Orthorhombic Co5Ni3Pt2 from first principles

This crystal was modelled from Co5Ni3Cu2 (Amm2; itself made from Co by substitution) by replacing Cu by Pt.

Our DFT code relaxed the cell in PBEsol, with our DFT code's soft PAW datasets, plane waves to 420 eV, Gaussian smearing of 0.1 eV. That geometry also served for the hybrid HSE06 (our DFT code) and r2SCAN (VASP). A copy was also relaxed with the machine-learned potential SevenNet-l3i5.

Computing times, on virtual CPUs of a shared AMD EPYC server
Method | k-points | One run
PBEsol (our DFT code) | 12×8×12 | 4.5 min on 4 CPUs
r2SCAN (VASP) | 12×8×12 | not given
HSE06 (our DFT code) | 11×8×11 | 4.2 min on 16 CPUs
HISS (our DFT code) | 11×8×11 | 6.1 min on 16 CPUs
SevenNet-l3i5 | n/a | under 1 s on 1 CPU
PBEsol+DMFT (w2dynamics) | 14×8×14 | not given
One run is the wall time to compute the 10-atom cell from scratch, at fixed geometry with those k-points, plus any analysis of its bands, orbitals and charges, which differs between methods. DMFT's k-points and times are for primitive cells, which can have fewer atoms, and one run covers its bands and all the iterations of its loop.

HSE06 tends to make a metal's bands too wide and its moments too large, so a GGA is often nearer to measurement. The density of states is a broadened average over interpolated bands, and can be 20% or more from the value at the Fermi level itself. Bulk Co5Ni3Pt2 was computed with parallel spins. At its relaxed geometry under PBEsol, the lower of two antiparallel starts ends about 25 meV per magnetic atom higher, and no other order was tried.

The crystal is orthorhombic (Amm2). Its primitive cell in extended XYZ format, in Å:
10
Lattice="0 -2.5878 0 4.0747 0 0 0 1.2939 10.9337" pbc="T T T"
Co 0 -1.294 9.576
Co 2.037 0 10.279
Co 0 -1.294 5.133
Co 2.037 0 5.822
Co 0 0 2.846
Ni 0 0 7.257
Ni 0 -1.294 0.736
Ni 2.037 0 1.365
Pt 2.037 -1.294 8.043
Pt 2.037 -1.294 3.612

Formation energy (eV/atom): PBEsol gives −0.009, SevenNet-l3i5 gives 0.004
Spin moment per atom (μB): PBEsol gives 1.15, HSE06 gives 1.32, r2SCAN gives 1.24
Volume per atom (Å³): PBEsol gives 11.53, SevenNet-l3i5 gives 12.02
Bulk modulus (GPa): SevenNet-l3i5 gives 212
Density of states at E_F (states/eV per atom): PBEsol gives 1.01, HSE06 gives 0.30, r2SCAN gives 0.90

It has no band gap in PBEsol, and the states at the Fermi level are mainly Co d and Ni d. It has none in HSE06 or HISS either. Dynamical mean-field theory (PBEsol+DMFT in w2dynamics; U = 7.3 eV and J = 0.88 eV on Co d; U = 8.5 eV and J = 0.93 eV on Ni d) describes the paramagnet at 600 K. Such results depend on U and J. The paramagnet is a metal whose quasiparticles are damped, so its mass enhancement is rough. It has a mass enhancement of 2.5 and unscreened d moments of up to 1.2 μB.

At 0 K, SevenNet-l3i5 finds no imaginary vibration in a supercell of 80 atoms.